Relaxed structures: VNiF

Biaxial strain was applied to VNiF in the (0001) plane. Positive strain is tensile. Indices refer to the conventional cell of the ordered crystal (R3m). The atoms and the rest of the lattice relaxed, so that the only stress is the imposed one.

VNiF (R3m), relaxed in PBEsol (SIESTA):
{"group": "R3m", "cell": {"a": 2.58, "c": 16.923}, "sites": [["F", "3a", 0, 0, 0.9051], ["Ni", "3a", 0, 0, 0.7717], ["V", "3a", 0, 0, 0.3232]]}

VNiF (R3m), -0.75% biaxial strain in the (0001) plane, relaxed in PBE (VASP):
{"group": "R3m", "cell": {"a": 2.601, "c": 17.598}, "sites": [["F", "3a", 0, 0, 0.0921], ["Ni", "3a", 0, 0, 0.231], ["V", "3a", 0, 0, 0.677]]}

VNiF (R3m), -0.75% biaxial strain in the (0001) plane, relaxed in PBEsol (SIESTA):
{"group": "R3m", "cell": {"a": 2.561, "c": 16.974}, "sites": [["F", "3a", 0, 0, 0.095], ["Ni", "3a", 0, 0, 0.2281], ["V", "3a", 0, 0, 0.6769]]}

VNiF (R3m), -1.5% biaxial strain in the (0001) plane, relaxed in PBE (VASP):
{"group": "R3m", "cell": {"a": 2.581, "c": 17.678}, "sites": [["F", "3a", 0, 0, 0.908], ["Ni", "3a", 0, 0, 0.7691], ["V", "3a", 0, 0, 0.323]]}

VNiF (R3m), -1.5% biaxial strain in the (0001) plane, relaxed in PBEsol (SIESTA):
{"group": "R3m", "cell": {"a": 2.541, "c": 17.024}, "sites": [["F", "3a", 0, 0, 0.9048], ["Ni", "3a", 0, 0, 0.7721], ["V", "3a", 0, 0, 0.323]]}

VNiF (R3m), -2.25% biaxial strain in the (0001) plane, relaxed in PBE (VASP):
{"group": "R3m", "cell": {"a": 2.561, "c": 17.752}, "sites": [["F", "3a", 0, 0, 0.908], ["Ni", "3a", 0, 0, 0.7691], ["V", "3a", 0, 0, 0.3229]]}

VNiF (R3m), -2.25% biaxial strain in the (0001) plane, relaxed in PBEsol (SIESTA):
{"group": "R3m", "cell": {"a": 2.522, "c": 17.087}, "sites": [["F", "3a", 0, 0, 0.9048], ["Ni", "3a", 0, 0, 0.7723], ["V", "3a", 0, 0, 0.323]]}

VNiF (R3m), -2.25% biaxial strain in the (0001) plane, other dimensions held, relaxed in PBE (VASP):
{"group": "R3m", "cell": {"a": 2.561, "c": 17.528}, "sites": [["F", "3a", 0, 0, 0.9067], ["Ni", "3a", 0, 0, 0.7704], ["V", "3a", 0, 0, 0.323]]}

VNiF (R3m), -2.25% biaxial strain in the (0001) plane, other dimensions held, relaxed in PBEsol (SIESTA):
{"group": "R3m", "cell": {"a": 2.522, "c": 16.922}, "sites": [["F", "3a", 0, 0, 0.904], ["Ni", "3a", 0, 0, 0.773], ["V", "3a", 0, 0, 0.3231]]}
